Relaxed structures: CaMgSb

A uniaxial stress strained CaMgSb along [001]. Positive strain is tensile. Indices refer to the conventional cell of the ordered crystal (I4/mmm). The atoms and the rest of the lattice relaxed, so that the only stress is the imposed one.

CaMgSb (I4/mmm), relaxed in BEEF-vdW (VASP):
{"group": "I4/mmm", "cell": {"a": 4.495, "c": 16.265}, "sites": [["Ca", "4e", 0, 0, 0.1667], ["Mg", "4c", 0, 0.5, 0], ["Sb", "4e", 0, 0, 0.367]]}

CaMgSb (I4/mmm), -1% uniaxial strain along [001], relaxed in r2SCAN (VASP):
{"group": "I4/mmm", "cell": {"a": 4.468, "c": 15.976}, "sites": [["Ca", "4e", 0, 0, 0.1676], ["Mg", "4c", 0, 0.5, 0], ["Sb", "4e", 0, 0, 0.368]]}

CaMgSb (I4/mmm), -1% uniaxial strain along [001], relaxed in PBEsol (VASP):
{"group": "I4/mmm", "cell": {"a": 4.427, "c": 15.854}, "sites": [["Ca", "4e", 0, 0, 0.1682], ["Mg", "4c", 0, 0.5, 0], ["Sb", "4e", 0, 0, 0.3672]]}

CaMgSb (I4/mmm), -1% uniaxial strain along [001], relaxed in BEEF-vdW (VASP):
{"group": "I4/mmm", "cell": {"a": 4.502, "c": 16.103}, "sites": [["Ca", "4e", 0, 0, 0.1665], ["Mg", "4c", 0, 0.5, 0], ["Sb", "4e", 0, 0, 0.3668]]}

CaMgSb (I4/mmm), -2% uniaxial strain along [001], relaxed in r2SCAN (VASP):
{"group": "I4/mmm", "cell": {"a": 4.475, "c": 15.815}, "sites": [["Ca", "4e", 0, 0, 0.1674], ["Mg", "4c", 0, 0.5, 0], ["Sb", "4e", 0, 0, 0.3678]]}

CaMgSb (I4/mmm), -2% uniaxial strain along [001], relaxed in PBEsol (VASP):
{"group": "I4/mmm", "cell": {"a": 4.433, "c": 15.694}, "sites": [["Ca", "4e", 0, 0, 0.1679], ["Mg", "4c", 0, 0.5, 0], ["Sb", "4e", 0, 0, 0.367]]}

CaMgSb (I4/mmm), -2% uniaxial strain along [001], relaxed in BEEF-vdW (VASP):
{"group": "I4/mmm", "cell": {"a": 4.508, "c": 15.94}, "sites": [["Ca", "4e", 0, 0, 0.1663], ["Mg", "4c", 0, 0.5, 0], ["Sb", "4e", 0, 0, 0.3666]]}

CaMgSb (I4/mmm), -3% uniaxial strain along [001], relaxed in r2SCAN (VASP):
{"group": "I4/mmm", "cell": {"a": 4.482, "c": 15.653}, "sites": [["Ca", "4e", 0, 0, 0.1671], ["Mg", "4c", 0, 0.5, 0], ["Sb", "4e", 0, 0, 0.3677]]}

CaMgSb (I4/mmm), -3% uniaxial strain along [001], relaxed in PBEsol (VASP):
{"group": "I4/mmm", "cell": {"a": 4.441, "c": 15.534}, "sites": [["Ca", "4e", 0, 0, 0.1675], ["Mg", "4c", 0, 0.5, 0], ["Sb", "4e", 0, 0, 0.3668]]}

CaMgSb (I4/mmm), -3% uniaxial strain along [001], relaxed in BEEF-vdW (VASP):
{"group": "I4/mmm", "cell": {"a": 4.516, "c": 15.778}, "sites": [["Ca", "4e", 0, 0, 0.1661], ["Mg", "4c", 0, 0.5, 0], ["Sb", "4e", 0, 0, 0.3665]]}

CaMgSb (I4/mmm), -3% uniaxial strain along [001], other dimensions held, relaxed in r2SCAN (VASP):
{"group": "I4/mmm", "cell": {"a": 4.462, "c": 15.653}, "sites": [["Ca", "4e", 0, 0, 0.1673], ["Mg", "4c", 0, 0.5, 0], ["Sb", "4e", 0, 0, 0.3677]]}

CaMgSb (I4/mmm), -3% uniaxial strain along [001], other dimensions held, relaxed in PBEsol (VASP):
{"group": "I4/mmm", "cell": {"a": 4.42, "c": 15.534}, "sites": [["Ca", "4e", 0, 0, 0.1677], ["Mg", "4c", 0, 0.5, 0], ["Sb", "4e", 0, 0, 0.3668]]}

CaMgSb (I4/mmm), -3% uniaxial strain along [001], other dimensions held, relaxed in BEEF-vdW (VASP):
{"group": "I4/mmm", "cell": {"a": 4.495, "c": 15.778}, "sites": [["Ca", "4e", 0, 0, 0.1662], ["Mg", "4c", 0, 0.5, 0], ["Sb", "4e", 0, 0, 0.3665]]}
